Relaxed structures: HfN

One point defect at a time was put into HfN: N vacancy; Hf vacancy; O interstitial. The perfect cell has 32 atoms. Its lattice was held, and the atoms relaxed.

A neutral O interstitial in HfN (Fm-3m), 32-atom cell, relaxed in PBE (VASP):
{"group": "I-43m", "cell": {"a": 9.069}, "sites": [["Hf", "8c", 0.1275, 0.1275, 0.1275], ["Hf", "24g", 0.1212, 0.3745, 0.3745], ["N", "8c", 0.1437, 0.1437, 0.8563], ["N", "24g", 0.1244, 0.1244, 0.3701], ["O", "2a", 0, 0, 0]]}
